Crystal record: Ca3MgAg2Tl6Al3 (F222)

Ca3MgAg2Tl6Al3 was modelled from CaMgGa2Al (I-4m2) by replacing Ga by Tl, then replacing 66.7% of the Mg by Ag in an ordered pattern.

How was it computed?
r2SCAN: meta-GGA DFT (VASP), gave the structure
PBEsol: plane-wave DFT (VASP), relaxed for itself
LDA: all-electron DFT (FLEUR), at the r2SCAN geometry

Computing times, on virtual CPUs of a shared Intel Xeon server
Method | k-points | One run
r2SCAN (VASP) | 6×6×6 | not given
PBEsol (VASP) | 6×6×6 | not given
LDA (FLEUR) | 6×6×6 | 32 min on 8 CPUs
One run is the wall time to compute the 15-atom cell from scratch, at fixed geometry with those k-points, plus any analysis of its bands, orbitals and charges, which differs between methods.

A machine-learned potential finds that this structure, once disturbed, distorts and gains at least 64 meV per atom. The density of states is a broadened average over interpolated bands, and can be 20% or more from the value at the Fermi level itself.

Where are the atoms?
The crystal is orthorhombic (F222). Its primitive cell in extended XYZ format, in Å:
15
Lattice="-4.4471 4.4471 0 -2.2235 2.2235 -6.3414 -4.4241 -8.8712 0" pbc="T T T"
Mg -4.443 2.227 -3.171
Ag -8.879 -2.208 -3.171
Ag -4.432 -2.208 -3.171
Al -6.689 -0.019 -3.171
Al -2.22 0.004 -3.171
Al -6.621 -4.398 -3.171
Ca -8.859 -4.412 0
Ca -4.432 -4.432 0
Ca -4.452 -0.005 0
Tl -2.212 -2.232 -1.445
Tl -6.651 -6.631 -1.445
Tl -6.655 -2.208 -1.443
Tl -4.456 0.011 -4.896
Tl -8.855 -4.428 -4.896
Tl -8.879 0.015 -4.898

What does the calculation predict?
Formation energy (eV/atom): r2SCAN gives −0.133, PBEsol gives −0.124
Volume per atom (Å³): r2SCAN gives 25.00, PBEsol gives 24.44
Density of states within 0.4 eV of E_F (states/eV per atom): r2SCAN gives 0.30, PBEsol gives 0.33, LDA gives 0.35

It has no band gap in r2SCAN. The machine-learned potential SevenNet-l3i5 has no result, as it relaxes the crystal to another structure.